Relaxed structures: YWN3

In YWN3, every Y atom was replaced by Sc, Lu or Bi. Each began in the structure of YWN3, and the atoms and the lattice relaxed within its symmetry.

YWN3 (R3c), relaxed in r2SCAN (VASP):
{"group": "R3c", "cell": {"a": 5.551, "c": 13.784}, "sites": [["N", "18b", 0.0035, 0.4186, 0.032], ["W", "6a", 0, 0, 0.2599], ["Y", "6a", 0, 0, 0.0009]]}

YWN3 (R3c), relaxed in PBEsol (VASP):
{"group": "R3c", "cell": {"a": 5.527, "c": 13.593}, "sites": [["N", "18b", 0.0859, 0.3385, 0.3022], ["W", "6a", 0, 0, 0.2387], ["Y", "6a", 0, 0, 0.4978]]}

YWN3 (R3c), relaxed in vdW-DF3-opt1 (Quantum ESPRESSO):
{"group": "R3c", "cell": {"a": 5.545, "c": 13.622}, "sites": [["N", "18b", 0.0046, 0.419, 0.0312], ["W", "6a", 0, 0, 0.2606], ["Y", "6a", 0, 0, 0.0027]]}

YWN3 (R3c), relaxed in HSE06 (VASP):
{"group": "R3c", "cell": {"a": 5.523, "c": 13.769}, "sites": [["N", "18b", 0.0862, 0.3367, 0.3009], ["W", "6a", 0, 0, 0.2405], ["Y", "6a", 0, 0, 0.4998]]}

ScWN3 (R3c), relaxed in r2SCAN (VASP):
{"group": "R3c", "cell": {"a": 5.33, "c": 14.18}, "sites": [["N", "18b", 0.055, 0.3404, 0.2959], ["Sc", "6a", 0, 0, 0.0174], ["W", "6a", 0, 0, 0.238]]}

ScWN3 (R3c), relaxed in PBEsol (VASP):
{"group": "R3c", "cell": {"a": 5.308, "c": 14.0}, "sites": [["N", "18b", 0.0568, 0.3422, 0.2968], ["Sc", "6a", 0, 0, 0.0163], ["W", "6a", 0, 0, 0.2363]]}

ScWN3 (R3c), relaxed in vdW-DF3-opt1 (Quantum ESPRESSO):
{"group": "R3c", "cell": {"a": 5.312, "c": 14.054}, "sites": [["N", "18b", 0.0549, 0.3419, 0.2964], ["Sc", "6a", 0, 0, 0.0168], ["W", "6a", 0, 0, 0.2371]]}

ScWN3 (R3c), relaxed in HSE06 (VASP):
{"group": "R3c", "cell": {"a": 5.311, "c": 14.132}, "sites": [["N", "18b", 0.056, 0.3401, 0.2958], ["Sc", "6a", 0, 0, 0.0172], ["W", "6a", 0, 0, 0.2384]]}

LuWN3 (R3c), relaxed in PBEsol (VASP):
{"group": "R3c", "cell": {"a": 5.458, "c": 13.804}, "sites": [["Lu", "6a", 0, 0, 0.006], ["N", "18b", 0.0754, 0.3398, 0.2997], ["W", "6a", 0, 0, 0.2381]]}

BiWN3 (R3c), unstable to distortion according to a learned potential, relaxed in r2SCAN (VASP):
{"group": "R3c", "cell": {"a": 5.657, "c": 14.301}, "sites": [["Bi", "6a", 0, 0, 0.49], ["N", "18b", 0.006, 0.4423, 0.0359], ["W", "6a", 0, 0, 0.2592]]}

BiWN3 (R3c), unstable to distortion according to a learned potential, relaxed in PBEsol (VASP):
{"group": "R3c", "cell": {"a": 5.632, "c": 14.026}, "sites": [["Bi", "6a", 0, 0, 0.0055], ["N", "18b", 0.1041, 0.3402, 0.2992], ["W", "6a", 0, 0, 0.24]]}

BiWN3 (R3c), unstable to distortion according to a learned potential, relaxed in HSE06 (VASP):
{"group": "R3c", "cell": {"a": 5.63, "c": 14.27}, "sites": [["Bi", "6a", 0, 0, 0.4888], ["N", "18b", 0.0064, 0.4476, 0.0363], ["W", "6a", 0, 0, 0.2593]]}

ScWN3 (R3c), held on the lattice of YWN3, relaxed in r2SCAN (VASP):
{"group": "R3c", "cell": {"a": 5.551, "c": 13.784}, "sites": [["N", "18b", 0.0576, 0.3357, 0.2961], ["Sc", "6a", 0, 0, 0.0148], ["W", "6a", 0, 0, 0.2398]]}

ScWN3 (R3c), held on the lattice of YWN3, relaxed in PBEsol (VASP):
{"group": "R3c", "cell": {"a": 5.527, "c": 13.593}, "sites": [["N", "18b", 0.0597, 0.3378, 0.2973], ["Sc", "6a", 0, 0, 0.0131], ["W", "6a", 0, 0, 0.2382]]}

ScWN3 (R3c), held on the lattice of YWN3, relaxed in HSE06 (VASP):
{"group": "R3c", "cell": {"a": 5.523, "c": 13.769}, "sites": [["N", "18b", 0.0021, 0.3917, 0.0374], ["Sc", "6a", 0, 0, 0.4848], ["W", "6a", 0, 0, 0.2599]]}
